Fe4Pt2Ni (I4mm)

Fe4Pt2Ni was modelled from Fe4Co2Ni (Imm2; itself made from Fe by substitution) by replacing Co by Pt.

Our DFT code relaxed the cell in PBEsol, with our DFT code's soft PAW datasets, plane waves to 420 eV, Gaussian smearing of 0.1 eV. That geometry also served for the hybrid HSE06 (our DFT code). A copy was also relaxed with the machine-learned potential PET-OMat-S.

Computing times, on virtual CPUs of a shared AMD EPYC server
Method | k-points | One run
PBEsol (our DFT code) | 13×13×13 | 3.3 min on 2 CPUs
r2SCAN (VASP) | 13×13×13 | not given
TM (VASP) | 13×13×13 | not given
HSE06 (our DFT code) | 11×11×11 | 2.9 min on 16 CPUs
HSE12s (our DFT code) | 11×11×11 | 3.4 min on 16 CPUs
PET-OMat-S | n/a | 1.2 s on 1 CPU
PBEsol+DMFT (w2dynamics) | 12×12×12 | not given
One run is the wall time to compute the 7-atom cell from scratch, at fixed geometry with those k-points, plus any analysis of its bands, orbitals and charges, which differs between methods. DMFT's k-points and times are for primitive cells, which can have fewer atoms, and one run covers its bands and all the iterations of its loop.

HSE06 tends to make a metal's bands too wide and its moments too large, so a GGA is often nearer to measurement. The density of states is a broadened average over interpolated bands, and can be 20% or more from the value at the Fermi level itself. Bulk Fe4Pt2Ni was computed with parallel spins. At its relaxed geometry under PBEsol, the lower of two antiparallel starts ends within 15 meV per magnetic atom, so the true order is left open.

The crystal is tetragonal (I4mm). Its primitive cell in POSCAR format:
Fe4Pt2Ni
1.0
-2.8102 0 0
0 2.8102 0
1.4051 -1.4051 -10.848
Fe Pt Ni
4 2 1
Direct
0.2805 0.2805 0.561
0.7149 0.7149 0.4297
0.1509 0.1509 0.3018
0.5853 0.5853 0.1706
0.0103 0.0103 0.0206
0.4178 0.4178 0.8355
0.8404 0.8404 0.6807

At 0 K, PET-OMat-S finds no imaginary vibration in a supercell of 28 atoms.

Formation energy (eV/atom): PBEsol gives −0.035, PET-OMat-S gives −0.059
Spin moment per atom (μB): PBEsol gives 1.60, HSE06 gives 1.87
Volume per atom (Å³): PBEsol gives 12.24, PET-OMat-S gives 12.76
Bulk modulus (GPa): PET-OMat-S gives 173
Density of states at E_F (states/eV per atom): PBEsol gives 0.97, HSE06 gives 0.43

It has no band gap in PBEsol, and the states at the Fermi level are mainly Fe d and Pt d. It has none in HSE06 or HSE12s either. Dynamical mean-field theory (PBEsol+DMFT in w2dynamics; U = 6.6 eV and J = 0.82 eV on Fe d; U = 8.5 eV and J = 0.93 eV on Ni d) describes the paramagnet at 600 K. Such results depend on U and J. The paramagnet is a bad metal, in which d electrons of Fe scatter too strongly to form quasiparticles, so it has no mass enhancement. It has unscreened d moments of up to 2.2 μB.